Relaxed structures: WSSe

Sheets with different numbers of (100) layers were taken from layered WSSe, stacked as in the bulk. Indices refer to the conventional cell of the ordered crystal (Pmma). On the hexagonal axes of the simpler crystal in which S and Se aren't told apart, (100) is of the type {0001}. Each sheet stands free in vacuum, and its atoms and in-plane lattice relaxed.

WSSe (Pmma), relaxed in r2SCAN+D3(BJ):
{"group": "Pmma", "cell": {"a": 12.79, "b": 3.232, "c": 5.591}, "sites": [["S", "4j", 0.1291, 0.5, 0.6751], ["Se", "4i", 0.1186, 0, 0.1746], ["W", "2e", 0.25, 0, 0.836], ["W", "2f", 0.25, 0.5, 0.347]]}

WSSe (Pmma), relaxed in rVV10:
{"group": "Pmma", "cell": {"a": 12.885, "b": 3.282, "c": 5.677}, "sites": [["S", "4j", 0.1281, 0.5, 0.6765], ["Se", "4i", 0.117, 0, 0.1759], ["W", "2e", 0.25, 0, 0.8371], ["W", "2f", 0.25, 0.5, 0.3485]]}

A sheet of WSSe (Pmma), 1 layer, relaxed in r2SCAN+D3(BJ):
6
Lattice="3.2352 0 0 0 5.5976 0 0 0 16.4283" pbc="T T F"
Se 0 4.614 6.533
S 1.618 1.809 6.668
W 0 0.911 8.214
W 1.618 3.646 8.214
S 1.618 1.809 9.76
Se 0 4.614 9.896

A sheet of WSSe (Pmma), 1 layer, relaxed in rVV10:
6
Lattice="3.2797 0 0 0 5.6729 0 0 0 16.4283" pbc="T T F"
Se 0 4.677 6.5
S 1.64 1.833 6.644
W 0 0.924 8.214
W 1.64 3.694 8.214
S 1.64 1.833 9.784
Se 0 4.677 9.929

A sheet of WSSe (Pmma), 2 layers, relaxed in r2SCAN+D3(BJ):
12
Lattice="3.2338 0 0 0 5.5946 0 0 0 22.8708" pbc="T T F"
Se 0 4.618 6.547
S 1.617 1.813 6.684
W 0 0.915 8.231
W 1.617 3.65 8.228
S 1.617 1.816 9.777
Se 0 4.614 9.909
Se 0 0.981 12.962
S 1.617 3.779 13.094
W 1.617 1.945 14.643
W 0 4.68 14.64
S 1.617 3.782 16.187
Se 0 0.977 16.324

A sheet of WSSe (Pmma), 2 layers, relaxed in rVV10:
12
Lattice="3.2809 0 0 0 5.6745 0 0 0 22.8708" pbc="T T F"
Se 0 4.68 6.493
S 1.64 1.834 6.64
W 0 0.925 8.21
W 1.64 3.697 8.207
S 1.64 1.837 9.78
Se 0 4.676 9.922
Se 0 0.999 12.949
S 1.64 3.837 13.091
W 1.64 1.977 14.664
W 0 4.749 14.661
S 1.64 3.841 16.231
Se 0 0.994 16.378

A sheet of WSSe (Pmma), 4 layers, relaxed in r2SCAN+D3(BJ):
24
Lattice="3.2328 0 0 0 5.5926 0 0 0 35.7556" pbc="T T F"
Se 0 4.617 6.58
S 1.616 1.813 6.717
W 0 0.916 8.264
W 1.616 3.65 8.261
S 1.616 1.816 9.81
Se 0 4.613 9.943
Se 0 0.975 12.993
S 1.616 3.774 13.127
W 1.616 1.939 14.673
W 0 4.674 14.673
S 1.616 3.774 16.219
Se 0 0.975 16.353
Se 0 4.617 19.402
S 1.616 1.818 19.536
W 0 0.919 21.082
W 1.616 3.653 21.082
S 1.616 1.818 22.629
Se 0 4.617 22.763
Se 0 0.979 25.813
S 1.616 3.776 25.945
W 1.616 1.943 27.495
W 0 4.677 27.492
S 1.616 3.78 29.039
Se 0 0.975 29.176

A sheet of WSSe (Pmma), 4 layers, relaxed in rVV10:
24
Lattice="3.2815 0 0 0 5.6754 0 0 0 35.7556" pbc="T T F"
Se 0 4.682 6.492
S 1.641 1.835 6.638
W 0 0.927 8.208
W 1.641 3.699 8.205
S 1.641 1.839 9.778
Se 0 4.678 9.92
Se 0 0.996 12.941
S 1.641 3.838 13.085
W 1.641 1.976 14.655
W 0 4.749 14.655
S 1.641 3.837 16.226
Se 0 0.997 16.37
Se 0 4.679 19.386
S 1.641 1.838 19.53
W 0 0.926 21.1
W 1.641 3.699 21.1
S 1.641 1.838 22.671
Se 0 4.679 22.815
Se 0 0.998 25.835
S 1.641 3.837 25.977
W 0 4.749 27.547
W 1.641 1.977 27.551
S 1.641 3.84 29.117
Se 0 0.993 29.264
